Relaxed structures: Co4Al3Ge

Biaxial strain was applied to Co4Al3Ge in the (001) plane. Positive strain is tensile. Indices refer to the conventional cell of the ordered crystal (P4/mmm). The atoms and the rest of the lattice relaxed, so that the only stress is the imposed one.

Co4Al3Ge (P4/mmm), spin-polarized, relaxed in BEEF-vdW (VASP):
{"group": "P4/mmm", "cell": {"a": 2.872, "c": 11.483}, "sites": [["Al", "1c", 0.5, 0.5, 0], ["Al", "2h", 0.5, 0.5, 0.2477], ["Co", "2g", 0, 0, 0.1245], ["Co", "2g", 0, 0, 0.3777], ["Ge", "1d", 0.5, 0.5, 0.5]]}

Co4Al3Ge (P4/mmm), spin-polarized, relaxed in HSE06 (our DFT code) (doubtful):
{"group": "P4/mmm", "cell": {"a": 2.853, "c": 11.326}, "sites": [["Al", "1c", 0.5, 0.5, 0], ["Al", "2h", 0.5, 0.5, 0.2469], ["Co", "2g", 0, 0, 0.1248], ["Co", "2g", 0, 0, 0.3794], ["Ge", "1d", 0.5, 0.5, 0.5]]}

Co4Al3Ge (P4/mmm), spin-polarized, relaxed in HISS (our DFT code) (doubtful):
{"group": "P4/mmm", "cell": {"a": 2.847, "c": 11.357}, "sites": [["Al", "1c", 0.5, 0.5, 0], ["Al", "2h", 0.5, 0.5, 0.2483], ["Co", "2g", 0, 0, 0.1265], ["Co", "2g", 0, 0, 0.3812], ["Ge", "1d", 0.5, 0.5, 0.5]]}

Co4Al3Ge (P4/mmm), -1% biaxial strain in the (001) plane, spin-polarized, relaxed in PBEsol (our DFT code):
{"group": "P4/mmm", "cell": {"a": 2.808, "c": 11.45}, "sites": [["Al", "1c", 0.5, 0.5, 0], ["Al", "2h", 0.5, 0.5, 0.2479], ["Co", "2g", 0, 0, 0.1249], ["Co", "2g", 0, 0, 0.3794], ["Ge", "1d", 0.5, 0.5, 0.5]]}

Co4Al3Ge (P4/mmm), -1% biaxial strain in the (001) plane, spin-polarized, relaxed in r2SCAN (our DFT code):
{"group": "P4/mmm", "cell": {"a": 2.813, "c": 11.459}, "sites": [["Al", "1c", 0.5, 0.5, 0], ["Al", "2h", 0.5, 0.5, 0.2482], ["Co", "2g", 0, 0, 0.1246], ["Co", "2g", 0, 0, 0.3789], ["Ge", "1d", 0.5, 0.5, 0.5]]}

Co4Al3Ge (P4/mmm), -2% biaxial strain in the (001) plane, spin-polarized, relaxed in PBEsol (our DFT code):
{"group": "P4/mmm", "cell": {"a": 2.78, "c": 11.589}, "sites": [["Al", "1c", 0.5, 0.5, 0], ["Al", "2h", 0.5, 0.5, 0.2478], ["Co", "2g", 0, 0, 0.1248], ["Co", "2g", 0, 0, 0.3794], ["Ge", "1d", 0.5, 0.5, 0.5]]}

Co4Al3Ge (P4/mmm), -2% biaxial strain in the (001) plane, spin-polarized, relaxed in r2SCAN (our DFT code):
{"group": "P4/mmm", "cell": {"a": 2.785, "c": 11.583}, "sites": [["Al", "1c", 0.5, 0.5, 0], ["Al", "2h", 0.5, 0.5, 0.248], ["Co", "2g", 0, 0, 0.1246], ["Co", "2g", 0, 0, 0.379], ["Ge", "1d", 0.5, 0.5, 0.5]]}

Co4Al3Ge (P4/mmm), -3% biaxial strain in the (001) plane, spin-polarized, relaxed in PBEsol (our DFT code):
{"group": "P4/mmm", "cell": {"a": 2.751, "c": 11.796}, "sites": [["Al", "1c", 0.5, 0.5, 0], ["Al", "2h", 0.5, 0.5, 0.2473], ["Co", "2g", 0, 0, 0.1247], ["Co", "2g", 0, 0, 0.3795], ["Ge", "1d", 0.5, 0.5, 0.5]]}

Co4Al3Ge (P4/mmm), -3% biaxial strain in the (001) plane, spin-polarized, relaxed in BEEF-vdW (VASP):
{"group": "P4/mmm", "cell": {"a": 2.786, "c": 11.877}, "sites": [["Al", "1c", 0.5, 0.5, 0], ["Al", "2h", 0.5, 0.5, 0.2471], ["Co", "2g", 0, 0, 0.1242], ["Co", "2g", 0, 0, 0.3775], ["Ge", "1d", 0.5, 0.5, 0.5]]}

Co4Al3Ge (P4/mmm), -3% biaxial strain in the (001) plane, spin-polarized, relaxed in r2SCAN (our DFT code) (doubtful):
{"group": "P4/mmm", "cell": {"a": 2.757, "c": 11.715}, "sites": [["Al", "1c", 0.5, 0.5, 0], ["Al", "2h", 0.5, 0.5, 0.2477], ["Co", "2g", 0, 0, 0.1245], ["Co", "2g", 0, 0, 0.379], ["Ge", "1d", 0.5, 0.5, 0.5]]}

Co4Al3Ge (P4/mmm), -3% biaxial strain in the (001) plane, spin-polarized, relaxed in HISS (our DFT code) (doubtful):
{"group": "P4/mmm", "cell": {"a": 2.763, "c": 11.626}, "sites": [["Al", "1c", 0.5, 0.5, 0], ["Al", "2h", 0.5, 0.5, 0.2499], ["Co", "2g", 0, 0, 0.1258], ["Co", "2g", 0, 0, 0.3795], ["Ge", "1d", 0.5, 0.5, 0.5]]}

Co4Al3Ge (P4/mmm), -3% biaxial strain in the (001) plane, other dimensions held, spin-polarized, relaxed in PBEsol (our DFT code):
{"group": "P4/mmm", "cell": {"a": 2.751, "c": 11.322}, "sites": [["Al", "1c", 0.5, 0.5, 0], ["Al", "2h", 0.5, 0.5, 0.2477], ["Co", "2g", 0, 0, 0.1247], ["Co", "2g", 0, 0, 0.3785], ["Ge", "1d", 0.5, 0.5, 0.5]]}
